Crystal record: AlGa4Sb3Se3 (Pmm2)

AlGa4Sb3Se3 was modelled from Al5Sb3Se3 (Pmm2) by replacing 80% of the Al by Ga in an ordered pattern.

VASP relaxed the cell in r2SCAN, with PBE PAW potentials (Al, Ga_d, Se, Sb), a 450 eV cutoff, Gaussian smearing of 0.02 eV. That geometry also served for the hybrid HSE06 (VASP). A copy was also relaxed with PBEsol (VASP) and the machine-learned potential PET-OMat-S.

Computing times, on virtual CPUs of a shared AMD EPYC server
Method | k-points | One run
r2SCAN (VASP) | 6×2×4 | 4.3 min on 2 CPUs
PBEsol (VASP) | 6×2×4 | 2.2 min on 2 CPUs
MS2 (VASP) | 6×2×4 | 8.8 min on 2 CPUs
MS0 (VASP) | 6×2×4 | 4.9 min on 2 CPUs
HSE12s (VASP) | 3×1×2 | 5.1 min on 2 CPUs
HSE06 (VASP) | 3×1×2 | 5.1 min on 2 CPUs
PET-OMat-S | n/a | under 1 s on 1 CPU
One run is the wall time to compute the 11-atom cell from scratch, at fixed geometry with those k-points, plus any analysis of its bands, orbitals and charges, which differs between methods.

Spin-orbit coupling is left out of the properties listed below, though the crystal holds Sb.

Band gap (eV): r2SCAN gives 0.65, HSE06 gives 1.08, PBEsol gives 0.23
Formation energy (eV/atom): r2SCAN gives −0.407, PBEsol gives −0.272, PET-OMat-S gives −0.310
Volume per atom (Å³): r2SCAN gives 28.31, PBEsol gives 27.89, PET-OMat-S gives 29.56
Bulk modulus (GPa): PET-OMat-S gives 32
Harmonic-mean hole mass (m_e): r2SCAN gives 0.24

In r2SCAN the gap is nearly direct; the valence edge is mainly Sb p.

At 0 K, PET-OMat-S finds no imaginary vibration in a supercell of 44 atoms. Its r2SCAN energy of mixing from Al5Sb3Se3 and Ga5Sb3Se3 in the Pmm2 structure is +28 meV/atom.

The crystal is orthorhombic (Pmm2). Its primitive cell in extended XYZ format, in Å:
11
Lattice="0 0 4.1714 12.4469 0 0 0 5.9973 0" pbc="T T T"
Al 0 0.019 0
Ga 4.328 0.258 0
Ga 8.119 0.258 0
Ga 2.246 3.036 2.086
Ga 10.201 3.036 2.086
Se 6.223 4.878 0
Se 4.301 1.717 2.086
Se 8.146 1.717 2.086
Sb 0 1.616 2.086
Sb 2.252 4.612 0
Sb 10.195 4.612 0

Al has 4 Sb at 2.63 to 2.65 Å.